Relaxed structures: MoSSe

In a sheet of MoSSe, every Mo atom was replaced by V, W or Re. Each began in the structure of MoSSe, and the atoms and the in-plane lattice relaxed within its symmetry.

A sheet of MoSSe, relaxed in PBEsol (GPAW):
6
Lattice="5.5399 0 0 0 3.2029 0 0 0 16.3765" pbc="T T F"
Se 0.926 1.601 6.505
S 3.691 0 6.642
Mo 5.51 0 8.187
Mo 2.8 1.601 8.187
S 3.691 0 9.731
Se 0.926 1.601 9.868

A sheet of VSSe, spin-polarized, relaxed in PBEsol (GPAW):
6
Lattice="5.54 0 0 0 3.1979 0 0 0 16.2674" pbc="T T F"
Se 0.928 1.599 6.525
S 3.69 0 6.655
V 5.499 0 8.134
V 2.809 1.599 8.134
S 3.69 0 9.613
Se 0.928 1.599 9.743

A sheet of WSSe, relaxed in PBEsol (GPAW):
6
Lattice="5.5474 0 0 0 3.2077 0 0 0 16.3771" pbc="T T F"
Se 0.928 1.604 6.497
S 3.695 0 6.635
W 5.518 0 8.189
W 2.803 1.604 8.189
S 3.695 0 9.742
Se 0.928 1.604 9.88

A sheet of ReSSe, unstable to distortion according to a learned potential, relaxed in PBEsol (GPAW):
6
Lattice="5.7851 0 0 0 3.0603 0 0 0 16.336" pbc="T T F"
S 3.83 0 6.471
Se 1.036 1.53 6.675
Re 5.461 0 8.168
Re 3.126 1.53 8.168
Se 1.036 1.53 9.661
S 3.83 0 9.865

A sheet of VSSe, held on the lattice of MoSSe, spin-polarized, relaxed in PBEsol (GPAW):
6
Lattice="5.54 0 0 0 3.2028 0 0 0 16.3765" pbc="T T F"
Se 0.928 1.601 6.579
S 3.69 0 6.708
V 5.499 0 8.187
V 2.809 1.601 8.187
S 3.69 0 9.665
Se 0.928 1.601 9.795
